Relaxed structures: Ba2SnPbO6

The outermost plane of O on both faces of a (100) film of Ba2SnPbO6 was replaced by S or Se. The film has 30 atoms in its cell. They relaxed, at the in-plane lattice that an earlier step gave it.

A (100) film of Ba2SnPbO6, about 9 Å thick, relaxed in PBEsol:
30
Lattice="5.9017 0 0 0 8.5086 0 0 0 21.4256" pbc="T T F"
O 1.193 0 6.588
O 4.693 4.254 6.72
Ba 0.02 2.145 7.638
Ba 0.02 6.364 7.638
Pb 2.821 0 7.79
O 2.926 2.197 7.867
Sn 3.128 4.254 7.878
O 2.926 6.311 7.867
O 4.698 0 8.847
O 1.252 4.254 8.76
O 1.686 0 9.636
O 4.098 4.254 9.671
Sn 0 0 10.713
O 0 2.071 10.713
Ba 2.951 2.086 10.713
Pb 0 4.254 10.713
O 0 6.438 10.713
Ba 2.951 6.422 10.713
O 4.216 0 11.789
O 1.804 4.254 11.754
O 1.203 0 12.578
O 4.65 4.254 12.666
Sn 2.774 4.254 13.547
Pb 3.08 0 13.636
O 2.975 2.197 13.558
O 2.975 6.311 13.558
Ba 5.882 2.145 13.787
Ba 5.882 6.364 13.787
O 1.208 4.254 14.705
O 4.709 0 14.837

A (100) film of Ba2SnPbO6, about 9 Å thick, relaxed in r2SCAN:
30
Lattice="5.9017 0 0 0 8.5086 0 0 0 21.4256" pbc="T T F"
O 1.224 0 6.552
O 4.666 4.254 6.687
Ba 0.015 2.148 7.602
Ba 0.015 6.361 7.602
Pb 2.824 0 7.781
O 2.933 2.202 7.842
O 2.933 6.307 7.842
Sn 3.122 4.254 7.867
O 1.271 4.254 8.779
O 4.668 0 8.871
O 1.655 0 9.6
O 4.129 4.254 9.633
Sn 0 0 10.713
O 0 2.068 10.713
Ba 2.951 2.087 10.713
Pb 0 4.254 10.713
O 0 6.441 10.713
Ba 2.951 6.422 10.713
O 4.247 0 11.825
O 1.772 4.254 11.793
O 1.234 0 12.555
O 4.631 4.254 12.646
Pb 3.078 0 13.645
O 2.969 2.202 13.583
Sn 2.78 4.254 13.558
O 2.969 6.307 13.583
Ba 5.887 2.148 13.824
Ba 5.887 6.361 13.824
O 1.236 4.254 14.739
O 4.678 0 14.873

A (100) film of Ba2SnPbO6, about 9 Å thick, with S for the outermost O, relaxed in PBEsol:
30
Lattice="5.9017 0 0 0 8.5086 0 0 0 21.2493" pbc="T T F"
S 1.36 0 5.777
S 4.453 4.254 5.885
Pb 2.867 0 7.66
Ba 5.896 2.131 7.656
Ba 5.896 6.377 7.656
Sn 3.033 4.254 7.753
O 2.92 2.187 7.935
O 2.92 6.322 7.935
O 1.182 4.254 8.667
O 4.712 0 8.796
O 1.638 0 9.465
O 4.145 4.254 9.484
Sn 0 0 10.625
O 0 2.074 10.625
Ba 2.951 2.077 10.625
Pb 0 4.254 10.625
O 0 6.435 10.625
Ba 2.951 6.431 10.625
O 4.264 0 11.784
O 1.757 4.254 11.766
O 1.19 0 12.453
O 4.72 4.254 12.582
O 2.982 2.187 13.314
O 2.982 6.322 13.314
Sn 2.869 4.254 13.496
Pb 3.035 0 13.59
Ba 0.005 2.131 13.594
Ba 0.005 6.377 13.594
S 1.449 4.254 15.364
S 4.542 0 15.473

A (100) film of Ba2SnPbO6, about 9 Å thick, with Se for the outermost O, relaxed in PBEsol:
30
Lattice="5.9017 0 0 0 8.5086 0 0 0 21.2493" pbc="T T F"
Se 1.338 0 5.594
Se 4.392 4.254 5.689
Pb 2.862 0 7.627
Ba 5.871 2.127 7.699
Sn 3.007 4.254 7.743
Ba 5.871 6.382 7.699
O 2.938 2.185 7.939
O 2.938 6.323 7.939
O 1.164 4.254 8.665
O 4.682 0 8.838
O 1.615 0 9.42
O 4.142 4.254 9.459
Sn 0 0 10.625
O 0 2.074 10.625
Ba 2.951 2.06 10.625
Pb 0 4.254 10.625
O 0 6.435 10.625
Ba 2.951 6.449 10.625
O 4.286 0 11.83
O 1.76 4.254 11.79
O 1.219 0 12.412
O 4.738 4.254 12.584
O 2.964 2.185 13.31
O 2.964 6.323 13.31
Sn 2.895 4.254 13.507
Pb 3.039 0 13.622
Ba 0.03 2.127 13.55
Ba 0.03 6.382 13.55
Se 1.51 4.254 15.56
Se 4.564 0 15.655

A (100) film of Ba2SnPbO6, about 9 Å thick, with Se for the outermost O, relaxed in r2SCAN:
30
Lattice="5.9017 0 0 0 8.5086 0 0 0 21.2493" pbc="T T F"
Se 1.423 0 5.55
Se 4.355 4.254 5.653
Pb 2.874 0 7.634
Ba 5.881 2.131 7.655
Sn 3.011 4.254 7.731
Ba 5.881 6.377 7.655
O 2.935 2.19 7.93
O 2.935 6.319 7.93
O 1.201 4.254 8.701
O 4.668 0 8.854
O 1.589 0 9.398
O 4.19 4.254 9.417
Sn 0 0 10.625
O 0 2.074 10.625
Ba 2.951 2.071 10.625
Pb 0 4.254 10.625
O 0 6.434 10.625
Ba 2.951 6.438 10.625
O 1.712 4.254 11.833
O 4.312 0 11.851
O 1.234 0 12.396
O 4.701 4.254 12.549
O 2.967 2.19 13.319
O 2.967 6.319 13.319
Sn 2.89 4.254 13.519
Pb 3.027 0 13.616
Ba 0.021 2.131 13.594
Ba 0.021 6.377 13.594
Se 1.546 4.254 15.596
Se 4.479 0 15.699
